Ba2YK5S6 (C2/m)

This crystal was derived from Ba2YAg5S6 (C2/m) by replacing Ag by K.

Our DFT code relaxed the cell in PBEsol, with our DFT code's soft PAW datasets, plane waves to 420 eV, Gaussian smearing of 0.02 eV. That geometry also served for the hybrid HSE06 (our DFT code) and HLE17 (VASP).

Computing times, on virtual CPUs of a shared AMD EPYC server
Method | k-points | One run
PBEsol (our DFT code) | 7×7×3 | 2 min on 1 CPU
HLE17 (VASP) | 7×7×3 | not given
r2SCAN (our DFT code) | 7×7×3 | 49 s on 2 CPUs
HSE06 (our DFT code) | 4×4×2 | 56 s on 2 CPUs
DD-r2SCANH (our DFT code) | 4×4×2 | 68 s on 4 CPUs
One run is the wall time to compute the 14-atom cell from scratch, at fixed geometry with those k-points, plus any analysis of its bands, orbitals and charges, which differs between methods. One run of DD-r2SCANH (our DFT code) leaves out the run for its permittivity.

An atom moved by 1.6 Å as the cell relaxed, so its bonds may not be those that it was built with. The cell's proportions changed by 39% as it relaxed. A machine-learned potential finds that this structure, once disturbed, distorts and gains at least 75 meV per atom. The formation energy's elemental references include the S8 molecule. HLE17 is the meta-GGA TPSS with its exchange raised by a quarter and its correlation halved, for band gaps.

Monoclinic, C2/m (No. 12), with a = 16.836 Å, b = 4.357 Å, c = 13.823 Å, β = 112.5°
S 4i (0.1097, 0, 0.5230), 4i (0.1889, 0, 0.1200), 4i (0.4593, 0, 0.2771)
Y 2d (0, 1/2, 1/2)
K 2a (0, 0, 0), 4i (0.1045, 0, 0.3096), 4i (0.3421, 0, 0.0438)
Ba 4i (0.1766, 0, 0.7448)

Ba has 5 S at 2.83 to 3.18 Å; Y has 6 S at 2.79 to 2.89 Å.

At 0 K, PBEsol finds it unstable, with imaginary vibration at the zone centre (down to 51i cm⁻¹).

Property | Method and value
Band gap (eV) | PBEsol gives 1.33, HSE06 gives 2.16, HLE17 gives 2.26
Formation energy (eV/atom) | PBEsol gives −1.438
Volume per atom (Å³) | PBEsol gives 33.46
Bulk modulus (GPa) | PBEsol gives 18
Harmonic-mean electron mass (m_e) | PBEsol gives 0.476
Harmonic-mean hole mass (m_e) | PBEsol gives 2.08

In PBEsol the gap is nearly direct; the valence edge is mainly S p. The hybrid DD-r2SCANH in our DFT code disagrees on the band gap, giving 3.19 eV. The machine-learned potential PET-MAD-S 1.6 has no result, as it relaxes the crystal to another structure.